Relaxed structures: TiBiO3

In TiBiO3, every Ti atom was replaced by Al or Ru. Each began in the structure of TiBiO3, and the atoms and the lattice relaxed within its symmetry.

AlBiO3 (R-3), relaxed in PBE+D3(BJ):
{"group": "R-3", "cell": {"a": 5.035, "c": 19.039}, "sites": [["Al", "6c", 0, 0, 0.1663], ["Bi", "6c", 0, 0, 0.3929], ["O", "18f", 0.0005, 0.3684, 0.4449]]}

AlBiO3 (R-3), held on the lattice of TiBiO3, relaxed in PBE+D3(BJ):
{"group": "R-3", "cell": {"a": 5.402, "c": 16.083}, "sites": [["Al", "6c", 0, 0, 0.1627], ["Bi", "6c", 0, 0, 0.3809], ["O", "18f", 0.0053, 0.375, 0.4369]]}
